Crystal record: Fe5Co2Pd2Pt (Amm2)

This crystal was built from Fe5Co2Pd2Ni (Amm2; itself made from CoFe by substitution) by replacing Ni by Pt.

The geometry is from PBEsol (VASP, 500 eV cutoff) under symmetry constraints. Single-point runs followed with SCAN (VASP). Values from the machine-learned potential SevenNet-0 follow a separate relaxation.

Computing times, on virtual CPUs of a shared Intel Xeon server
Method | k-points | One run
PBEsol (VASP) | 13×8×8 | 4.4 min on 16 CPUs
SCAN (VASP) | 13×8×8 | 14 min on 16 CPUs
SevenNet-0 | n/a | under 1 s on 1 CPU
One run is the wall time to compute the 10-atom cell from scratch, at fixed geometry with those k-points, plus any analysis of its bands, orbitals and charges, which differs between methods.

A machine-learned potential finds that this structure, once disturbed, distorts and gains at least 29 meV per atom. The density of states is a broadened average over interpolated bands, and can be 20% or more from the value at the Fermi level itself. Bulk Fe5Co2Pd2Pt was computed with parallel spins. At its relaxed geometry under PBEsol, one antiparallel start ends about 40 meV per magnetic atom higher, and no other order was tried.

data_Fe5Co2Pd2Pt
_symmetry_space_group_name_H-M 'Amm2'
_symmetry_Int_Tables_number 38
_cell_length_a 2.72
_cell_length_b 4.186
_cell_length_c 21.962
_cell_angle_alpha 90
_cell_angle_beta 90
_cell_angle_gamma 90
loop_
_atom_site_label
_atom_site_fract_x
_atom_site_fract_y
_atom_site_fract_z
Fe1 0 0 0.009
Fe2 0 0 0.3895
Fe3 0 0 0.8026
Fe4 0 0 0.2176
Fe5 0 0 0.586
Co1 0.5 0 0.8974
Co2 0.5 0 0.3044
Pt1 0.5 0 0.4847
Pd1 0.5 0 0.6943
Pd2 0.5 0 0.1144

At 0 K, SevenNet-0 finds it unstable, with imaginary vibration at the zone centre (down to 96i cm⁻¹). In PBEsol it is unstable against its elements.

Property | Method and value
Formation energy (eV/atom) | PBEsol gives 0.023, SevenNet-0 gives −0.045
Spin moment per atom (μB) | PBEsol gives 1.84, SCAN gives 1.99
Volume per atom (Å³) | PBEsol gives 12.51, SevenNet-0 gives 13.11
Density of states at E_F (states/eV per atom) | PBEsol gives 0.77, SCAN gives 0.66

It has no band gap in PBEsol, and the states at the Fermi level are mainly Fe d.